Cubic Ge4Se3S from first principles

Ge4Se3S was modelled from PbSe (Fm-3m) by replacing 25% of the Se by S in an ordered pattern, then replacing Pb by Ge.

How was it computed?
The geometry is from PBE (our DFT code, 420 eV cutoff) under symmetry constraints. Values from the machine-learned potential MACE-MPA-0 and rSCAN (VASP) follow a separate relaxation.

Computing times, on virtual CPUs of a shared Intel Xeon (Granite Rapids) server
Method | k-points | One run
PBE (our DFT code) | 7×7×7 | 46 s on 1 CPU
rSCAN (VASP) | 7×7×7 | not given
MACE-MPA-0 | n/a | under 1 s on 1 CPU
One run is the wall time to compute the 8-atom cell from scratch, at fixed geometry with those k-points, plus any analysis of its bands, orbitals and charges, which differs between methods.

A machine-learned potential finds that this structure, once disturbed, distorts and gains at least 37 meV per atom. The formation energy's elemental references include the S8 molecule.

What does the calculation predict?
Formation energy (eV/atom): PBE gives −0.204, MACE-MPA-0 gives −0.211, rSCAN gives −0.137
Volume per atom (Å³): PBE gives 22.09, MACE-MPA-0 gives 22.14, rSCAN gives 21.59
Bulk modulus (GPa): PBE gives 59, MACE-MPA-0 gives 63, rSCAN gives 64
Shear modulus (GPa): PBE gives 46, MACE-MPA-0 gives 34, rSCAN gives 50
Debye temperature from elasticity (K): PBE gives 344, MACE-MPA-0 gives 299, rSCAN gives 361
Highest TO phonon at Γ (cm⁻¹): PBE gives 116, MACE-MPA-0 gives 99

It has no band gap in PBE.

What is known of its stability?
The polar vibrations of monochalcogenides of Ge, Sn or Pb are sensitive to the pseudopotential, the basis and, with a narrow gap or none, the k-mesh. Under one functional, two programs can differ on them by tens of cm⁻¹, and even on whether the cell is stable, so a difference between methods needn't come from the functional. At 0 K, PBE finds it unstable, with imaginary vibration at the zone centre (down to 135i cm⁻¹).

Where are the atoms?
{"space_group": "Pm-3m (No. 221)", "abc_angstrom": [5.611, 5.611, 5.611], "angles": [90, 90, 90], "sites": [["S", "1b", 0.5, 0.5, 0.5], ["Se", "3d", 0, 0, 0.5], ["Ge", "1a", 0, 0, 0], ["Ge", "3c", 0, 0.5, 0.5]]}